Relaxed structures: GdYPt2Bi2

In GdYPt2Bi2, one Y atom in 4 was replaced by Sr, Zr or Lu. All runs used one cell of 24 atoms, in which the atoms and the lattice relaxed.

Sr substituting for Y in GdYPt2Bi2 (R3m), 1 in 4, spin-polarized, relaxed in PBEsol (VASP):
{"group": "R3m", "cell": {"a": 9.475, "c": 23.219}, "sites": [["Bi", "3a", 0, 0, 0.5004], ["Bi", "3a", 0, 0, 0.9998], ["Bi", "9b", 0.0011, 0.5006, 0.5001], ["Bi", "9b", 0.1673, 0.3346, 0.3334], ["Gd", "3a", 0, 0, 0.75], ["Gd", "9b", 0.1668, 0.3337, 0.0833], ["Pt", "3a", 0, 0, 0.1203], ["Pt", "3a", 0, 0, 0.6249], ["Pt", "9b", 0.013, 0.5065, 0.6261], ["Pt", "9b", 0.1671, 0.3342, 0.4587], ["Sr", "3a", 0, 0, 0.25], ["Y", "9b", 0.0002, 0.5001, 0.2499]]}

Zr substituting for Y in GdYPt2Bi2 (R3m), 1 in 4, spin-polarized, relaxed in PBEsol (VASP):
{"group": "R3m", "cell": {"a": 9.405, "c": 23.077}, "sites": [["Bi", "3a", 0, 0, 0.0001], ["Bi", "3a", 0, 0, 0.4997], ["Bi", "9b", 0.0009, 0.5004, 0.0001], ["Bi", "9b", 0.1669, 0.3338, 0.8334], ["Gd", "3a", 0, 0, 0.2499], ["Gd", "9b", 0.0004, 0.5002, 0.25], ["Pt", "3a", 0, 0, 0.1241], ["Pt", "3a", 0, 0, 0.6312], ["Pt", "9b", 0.0007, 0.5004, 0.6256], ["Pt", "9b", 0.1736, 0.3472, 0.456], ["Y", "9b", 0.0002, 0.5001, 0.7499], ["Zr", "3a", 0, 0, 0.7501]]}

Lu substituting for Y in GdYPt2Bi2 (R3m), 1 in 4, spin-polarized, relaxed in PBEsol (VASP):
{"group": "R3m", "cell": {"a": 9.411, "c": 23.061}, "sites": [["Bi", "3a", 0, 0, 0.5003], ["Bi", "3a", 0, 0, 0.9998], ["Bi", "9b", 0.0006, 0.5003, 0.9996], ["Bi", "9b", 0.167, 0.334, 0.8337], ["Gd", "3a", 0, 0, 0.75], ["Gd", "9b", 0.1668, 0.3335, 0.0834], ["Lu", "3a", 0, 0, 0.25], ["Pt", "3a", 0, 0, 0.3732], ["Pt", "3a", 0, 0, 0.8755], ["Pt", "9b", 0.0033, 0.5016, 0.8758], ["Pt", "9b", 0.1667, 0.3335, 0.7079], ["Y", "9b", 0.0001, 0.5, 0.25]]}
